Relaxed structures: BaZnSn

In BaZnSn, every Ba atom was replaced by Mg, Ca or Sr. Each began in the structure of BaZnSn, and the atoms and the lattice relaxed within its symmetry.

BaZnSn (P63/mmc), relaxed in optB88-vdW (VASP):
{"group": "P6_3/mmc", "cell": {"a": 4.726, "c": 9.812}, "sites": [["Ba", "2a", 0, 0, 0], ["Sn", "2d", "1/3", "2/3", 0.75], ["Zn", "2c", "1/3", "2/3", 0.25]]}

MgZnSn (P63/mmc), unstable to distortion according to a learned potential, relaxed in PBEsol (our DFT code):
{"group": "P6_3/mmc", "cell": {"a": 4.829, "c": 5.991}, "sites": [["Mg", "2a", 0, 0, 0], ["Sn", "2d", "1/3", "2/3", 0.75], ["Zn", "2c", "1/3", "2/3", 0.25]]}

MgZnSn (P63/mmc), unstable to distortion according to a learned potential, relaxed in optB88-vdW (VASP):
{"group": "P6_3/mmc", "cell": {"a": 4.917, "c": 6.051}, "sites": [["Mg", "2a", 0, 0, 0], ["Sn", "2d", "1/3", "2/3", 0.75], ["Zn", "2c", "1/3", "2/3", 0.25]]}

MgZnSn (P63/mmc), unstable to distortion according to a learned potential, relaxed in r2SCAN+SOC (our DFT code):
{"group": "P6_3/mmc", "cell": {"a": 4.817, "c": 6.086}, "sites": [["Mg", "2a", 0, 0, 0], ["Sn", "2d", "1/3", "2/3", 0.75], ["Zn", "2c", "1/3", "2/3", 0.25]]}

CaZnSn (P63/mmc), unstable to distortion according to a learned potential, relaxed in r2SCAN (our DFT code):
{"group": "P6_3/mmc", "cell": {"a": 4.539, "c": 8.432}, "sites": [["Ca", "2a", 0, 0, 0], ["Sn", "2d", "1/3", "2/3", 0.75], ["Zn", "2c", "1/3", "2/3", 0.25]]}

CaZnSn (P63/mmc), unstable to distortion according to a learned potential, relaxed in PBEsol (our DFT code):
{"group": "P6_3/mmc", "cell": {"a": 4.564, "c": 7.851}, "sites": [["Ca", "2a", 0, 0, 0], ["Sn", "2d", "1/3", "2/3", 0.75], ["Zn", "2c", "1/3", "2/3", 0.25]]}

CaZnSn (P63/mmc), unstable to distortion according to a learned potential, relaxed in optB88-vdW (VASP):
{"group": "P6_3/mmc", "cell": {"a": 4.609, "c": 8.031}, "sites": [["Ca", "2a", 0, 0, 0], ["Sn", "2d", "1/3", "2/3", 0.75], ["Zn", "2c", "1/3", "2/3", 0.25]]}

CaZnSn (P63/mmc), unstable to distortion according to a learned potential, relaxed in r2SCAN+SOC (our DFT code):
{"group": "P6_3/mmc", "cell": {"a": 4.538, "c": 8.433}, "sites": [["Ca", "2a", 0, 0, 0], ["Sn", "2d", "1/3", "2/3", 0.75], ["Zn", "2c", "1/3", "2/3", 0.25]]}

SrZnSn (P63/mmc), relaxed in optB88-vdW (VASP):
{"group": "P6_3/mmc", "cell": {"a": 4.648, "c": 9.031}, "sites": [["Sn", "2d", "1/3", "2/3", 0.75], ["Sr", "2a", 0, 0, 0], ["Zn", "2c", "1/3", "2/3", 0.25]]}

SrZnSn (P63/mmc), relaxed in r2SCAN+SOC (our DFT code):
{"group": "P6_3/mmc", "cell": {"a": 4.608, "c": 9.197}, "sites": [["Sn", "2d", "1/3", "2/3", 0.75], ["Sr", "2a", 0, 0, 0], ["Zn", "2c", "1/3", "2/3", 0.25]]}

CaZnSn (P63/mmc), held on the lattice of BaZnSn, relaxed in r2SCAN (our DFT code):
{"group": "P6_3/mmc", "cell": {"a": 4.692, "c": 9.98}, "sites": [["Ca", "2a", 0, 0, 0], ["Sn", "2d", "1/3", "2/3", 0.75], ["Zn", "2c", "1/3", "2/3", 0.25]]}

CaZnSn (P63/mmc), held on the lattice of BaZnSn, relaxed in PBEsol (our DFT code):
{"group": "P6_3/mmc", "cell": {"a": 4.639, "c": 9.799}, "sites": [["Ca", "2a", 0, 0, 0], ["Sn", "2d", "1/3", "2/3", 0.75], ["Zn", "2c", "1/3", "2/3", 0.25]]}

CaZnSn (P63/mmc), held on the lattice of BaZnSn, relaxed in optB88-vdW (VASP):
{"group": "P6_3/mmc", "cell": {"a": 4.726, "c": 9.811}, "sites": [["Ca", "2a", 0, 0, 0], ["Sn", "2d", "1/3", "2/3", 0.75], ["Zn", "2c", "1/3", "2/3", 0.25]]}

CaZnSn (P63/mmc), held on the lattice of BaZnSn, relaxed in r2SCAN+SOC (our DFT code):
{"group": "P6_3/mmc", "cell": {"a": 4.691, "c": 9.972}, "sites": [["Ca", "2a", 0, 0, 0], ["Sn", "2d", "1/3", "2/3", 0.75], ["Zn", "2c", "1/3", "2/3", 0.25]]}
